Relaxed structures: Al3Ni2

The amount of Pd in Al3Ni2 was varied, by putting it in place of one Ni atom in cells of 35, 20 and 10 atoms. In each cell the atoms and the lattice relaxed.

Al3Ni2 (R-3m), relaxed in PBE (VASP):
{"group": "R-3m", "cell": {"a": 2.774, "c": 30.951}, "sites": [["Al", "3a", 0, 0, 0], ["Al", "6c", 0, 0, 0.4091], ["Ni", "6c", 0, 0, 0.1984]]}

Al3Ni2 (R-3m), relaxed in r2SCAN (VASP):
{"group": "R-3m", "cell": {"a": 2.737, "c": 30.691}, "sites": [["Al", "3a", 0, 0, 0], ["Al", "6c", 0, 0, 0.4091], ["Ni", "6c", 0, 0, 0.1983]]}

Pd substituting for Ni in Al3Ni2 (R-3m), 7.14% Pd, relaxed in PBE (VASP):
{"group": "R3", "cell": {"a": 7.39, "c": 30.867}, "sites": [["Al", "3a", 0, 0, 0.4073], ["Al", "3a", 0, 0, 0.5909], ["Al", "3a", 0, 0, 0.9993], ["Al", "9b", 0.0439, 0.8068, 0.0752], ["Al", "9b", 0.0486, 0.811, 0.6668], ["Al", "9b", 0.0535, 0.8142, 0.2591], ["Al", "9b", 0.1375, 0.422, 0.4085], ["Al", "9b", 0.1426, 0.4266, 0.9999], ["Al", "9b", 0.1455, 0.4315, 0.5903], ["Ni", "3a", 0, 0, 0.1995], ["Ni", "9b", 0.041, 0.8132, 0.4678], ["Ni", "9b", 0.0517, 0.7919, 0.8661], ["Ni", "9b", 0.14, 0.4294, 0.1987], ["Ni", "9b", 0.1447, 0.4385, 0.8014], ["Pd", "3a", 0, 0, 0.8022]]}

Pd substituting for Ni in Al3Ni2 (R-3m), 7.14% Pd, relaxed in r2SCAN (VASP):
{"group": "R3", "cell": {"a": 7.288, "c": 30.637}, "sites": [["Al", "3a", 0, 0, 0.0006], ["Al", "3a", 0, 0, 0.4092], ["Al", "3a", 0, 0, 0.5925], ["Al", "9b", 0.0474, 0.2357, 0.0762], ["Al", "9b", 0.0488, 0.2444, 0.2583], ["Al", "9b", 0.0491, 0.2396, 0.6668], ["Al", "9b", 0.1405, 0.711, 0.5915], ["Al", "9b", 0.1441, 0.7151, 0.9999], ["Al", "9b", 0.147, 0.7196, 0.4077], ["Ni", "3a", 0, 0, 0.8007], ["Ni", "9b", 0.0398, 0.2283, 0.8651], ["Ni", "9b", 0.0437, 0.2373, 0.4682], ["Ni", "9b", 0.1262, 0.7181, 0.8007], ["Ni", "9b", 0.1459, 0.7073, 0.1987], ["Pd", "3a", 0, 0, 0.1978]]}

Pd substituting for Ni in Al3Ni2 (R-3m), 12.5% Pd, relaxed in PBE (VASP):
{"group": "R3m", "cell": {"a": 5.599, "c": 30.941}, "sites": [["Al", "3a", 0, 0, 0.0012], ["Al", "3a", 0, 0, 0.4062], ["Al", "3a", 0, 0, 0.5908], ["Al", "9b", 0.0001, 0.5001, 0.4092], ["Al", "9b", 0.0059, 0.503, 0.5927], ["Al", "9b", 0.1677, 0.3353, 0.3332], ["Ni", "3a", 0, 0, 0.8015], ["Ni", "9b", 0.168, 0.3359, 0.5321], ["Ni", "9b", 0.1752, 0.3504, 0.1334], ["Pd", "3a", 0, 0, 0.1986]]}

Pd substituting for Ni in Al3Ni2 (R-3m), 12.5% Pd, relaxed in r2SCAN (VASP):
{"group": "R3m", "cell": {"a": 5.52, "c": 30.732}, "sites": [["Al", "3a", 0, 0, 0.0011], ["Al", "3a", 0, 0, 0.4064], ["Al", "3a", 0, 0, 0.5909], ["Al", "9b", 0.0003, 0.5002, 0.4092], ["Al", "9b", 0.0057, 0.5029, 0.5927], ["Al", "9b", 0.1675, 0.335, 0.3332], ["Ni", "3a", 0, 0, 0.8017], ["Ni", "9b", 0.1677, 0.3354, 0.532], ["Ni", "9b", 0.1749, 0.3499, 0.1335], ["Pd", "3a", 0, 0, 0.1984]]}

Pd substituting for Ni in Al3Ni2 (R-3m), 25% Pd, relaxed in PBE (VASP) (doubtful):
10
Lattice="1.4118 2.4453 0 -1.4118 2.4453 0 0 1.6302 20.666" pbc="T T T"
Al 0 4.891 0.073
Al 0 1.63 2.377
Ni 0 3.26 4.182
Ni 0 4.891 6.123
Al 0 1.63 7.929
Al 0 3.26 10.237
Al 0 4.891 12.518
Pd 0 1.63 14.478
Ni 0 3.26 16.644
Al 0 4.891 18.436

Pd substituting for Ni in Al3Ni2 (R-3m), 25% Pd, relaxed in r2SCAN (VASP):
10
Lattice="1.3923 2.4116 0 -1.3923 2.4116 0 0 1.6077 20.5391" pbc="T T T"
Al 0 4.823 0.077
Al 0 1.608 2.366
Ni 0 3.215 4.162
Ni 0 4.823 6.077
Al 0 1.608 7.874
Al 0 3.215 10.169
Al 0 4.823 12.436
Pd 0 1.608 14.395
Ni 0 3.215 16.544
Al 0 4.823 18.326
